Relaxed structures: Zn2HgSeTe2

In Zn2HgSeTe2, every Zn atom was replaced by Mg, Mn or Pb. Each began in the structure of Zn2HgSeTe2, and the atoms and the lattice relaxed within its symmetry.

Mg2HgSeTe2 (P3m1), relaxed in PBEsol (VASP):
{"group": "P3m1", "cell": {"a": 4.47, "c": 10.899}, "sites": [["Hg", "1b", "1/3", "2/3", 0.3176], ["Mg", "1a", 0, 0, 0.0169], ["Mg", "1c", "2/3", "1/3", 0.6702], ["Se", "1b", "1/3", "2/3", 0.0725], ["Te", "1a", 0, 0, 0.7595], ["Te", "1c", "2/3", "1/3", 0.4134]]}

Mn2HgSeTe2 (P3m1), spin-polarized, not the ground state, relaxed in PBEsol (VASP):
{"group": "P3m1", "cell": {"a": 4.382, "c": 10.677}, "sites": [["Hg", "1b", "1/3", "2/3", 0.3147], ["Mn", "1a", 0, 0, 0.015], ["Mn", "1c", "2/3", "1/3", 0.6725], ["Se", "1b", "1/3", "2/3", 0.0661], ["Te", "1a", 0, 0, 0.7587], ["Te", "1c", "2/3", "1/3", 0.423]]}

Pb2HgSeTe2 (P3m1), unstable to distortion according to a learned potential, relaxed in PBEsol (VASP):
{"group": "P3m1", "cell": {"a": 4.555, "c": 13.123}, "sites": [["Hg", "1b", "1/3", "2/3", 0.3192], ["Pb", "1a", 0, 0, 0.018], ["Pb", "1c", "2/3", "1/3", 0.647], ["Se", "1b", "1/3", "2/3", 0.1095], ["Te", "1a", 0, 0, 0.7667], ["Te", "1c", "2/3", "1/3", 0.3895]]}

Mn2HgSeTe2 (P3m1), held on the lattice of Zn2HgSeTe2, spin-polarized, relaxed in PBEsol (VASP):
{"group": "P3m1", "cell": {"a": 4.295, "c": 10.611}, "sites": [["Hg", "1b", "1/3", "2/3", 0.3117], ["Mn", "1a", 0, 0, 0.0151], ["Mn", "1c", "2/3", "1/3", 0.6722], ["Se", "1b", "1/3", "2/3", 0.065], ["Te", "1a", 0, 0, 0.7606], ["Te", "1c", "2/3", "1/3", 0.4255]]}
